Computed properties of Nb4InC2Se (P-6m2)

The starting structure is a calculated one from the Open Quantum Materials Database.

How was it computed?
r2SCAN: meta-GGA DFT (our DFT code), gave the structure
HSE06: hybrid DFT (our DFT code), at the r2SCAN geometry
PBEsol: plane-wave DFT (our DFT code), relaxed for itself
PET-OMAD-S: machine-learned potential, relaxed for itself

Computing times, on virtual CPUs of a shared AMD EPYC server
Method | k-points | One run
r2SCAN (our DFT code) | 14×14×3 | 55 s on 1 CPU
r2SCAN (VASP) | 14×14×3 | not given
PBEsol (our DFT code) | 14×14×3 | 42 s on 1 CPU
r2SCAN (our DFT code, second run) | 14×14×3 | 32 s on 1 CPU
HSE06 (our DFT code) | 13×13×3 | 42 s on 8 CPUs
HSEsol (our DFT code) | 13×13×3 | 59 s on 8 CPUs
PET-OMAD-S | n/a | under 1 s on 1 CPU
One run is the wall time to compute the 8-atom cell from scratch, at fixed geometry with those k-points, plus any analysis of its bands, orbitals and charges, which differs between methods.

The formation energy's elemental references include diamond-cubic C. HSE06 tends to make a metal's bands too wide and its moments too large, so a GGA is often nearer to measurement. The density of states is a broadened average over interpolated bands, and can be 20% or more from the value at the Fermi level itself.

Where are the atoms?
The crystal is hexagonal (P-6m2). Its primitive cell in extended XYZ format, in Å:
8
Lattice="3.2764 0 0 -1.6382 2.8374 0 0 0 13.1674" pbc="T T T"
C 1.638 0.946 3.494
C 1.638 0.946 9.673
Se 0 1.892 6.584
Nb 0 0 4.65
Nb 0 0 8.517
Nb 0 1.892 2.386
Nb 0 1.892 10.781
In 0 0 0

What does the calculation predict?
Property | r2SCAN | HSE06 | PBEsol | PET-OMAD-S
Formation energy (eV/atom) | −0.669 | n/a | −0.641 | −0.636
Volume per atom (Å³) | 15.30 | n/a | 14.88 | 14.94
Bulk modulus (GPa) | n/a | n/a | 183 | 159
Density of states at E_F (states/eV per atom) | 0.40 | 0.32 | 0.38 | n/a
Shear modulus (GPa) | n/a | n/a | 105 | 87
Debye temperature from elasticity (K) | n/a | n/a | 480 | 438
Highest phonon at Γ (cm⁻¹) | n/a | n/a | 649 | 637

It has no band gap in r2SCAN, and the states at the Fermi level are mainly Nb d. It has none in HSE06 or HSEsol either.

What is known of its stability?
At 0 K, PBEsol finds no imaginary vibration at the zone centre.